Crystal record: Sc5In2N7 (I4/mmm)

The starting structure is that of ScN (Fm-3m), with 2/7 of the Sc replaced by In in one ordered arrangement.

We optimised the atoms and lattice with plane-wave PBE in VASP, keeping the symmetry. We then ran r2SCAN (VASP) on the result. For comparison we relaxed it with the machine-learned potential PET-OMat-S.

Computing times, on virtual CPUs of a shared server
Method | k-points | One run
PBE (VASP) | 7×7×7 | 4.7 min on 2 CPUs
r2SCAN (VASP) | 7×7×7 | 3 min on 8 CPUs
PET-OMat-S | n/a | under 1 s on 1 CPU
One run is the wall time to compute the 14-atom cell from scratch, at fixed geometry with those k-points, plus any analysis of its bands, orbitals and charges, which differs between methods.

Tetragonal, I4/mmm (No. 139), with a = 3.228 Å, c = 32.233 Å
N 4e (0, 0, 0.1466), 4e (0, 0, 0.2850), 4e (0, 0, 0.4273), 2a (0, 0, 0)
Sc 4e (0, 0, 0.3548), 4e (0, 0, 0.2152), 2b (0, 0, 1/2)
In 4e (0, 0, 0.0729)

Sc has 6 N at 2.21 to 2.34 Å; In has 6 N at 2.28 to 2.37 Å.

Method | Band gap (eV) | Formation energy (eV/atom) | Volume per atom (Å³) | Bulk modulus (GPa)
PBE | 0.26 | −1.240 | 12.00 | n/a
PET-OMat-S | n/a | −1.299 | 11.99 | 182
r2SCAN | 0.65 | n/a | n/a | n/a

The PBE gap is so narrow that the bands may be crossed or inverted.

At 0 K, PET-OMat-S finds no imaginary vibration in a supercell of 56 atoms.